Relaxed structures: InGa3N4

In InGa3N4, every Ga atom was replaced by B, Al or Sc. Each began in the structure of InGa3N4, and the atoms and the lattice relaxed within its symmetry.

Sc3InN4 (P-43m), relaxed in PBE (Quantum ESPRESSO):
{"group": "P-43m", "cell": {"a": 4.921}, "sites": [["In", "1a", 0, 0, 0], ["N", "4e", 0.2575, 0.2575, 0.2575], ["Sc", "3c", 0, 0.5, 0.5]]}

Al3InN4 (P-43m), held on the lattice of InGa3N4, relaxed in PBE (Quantum ESPRESSO):
{"group": "P-43m", "cell": {"a": 4.671}, "sites": [["Al", "3c", 0, 0.5, 0.5], ["In", "1a", 0, 0, 0], ["N", "4e", 0.2687, 0.2687, 0.2687]]}
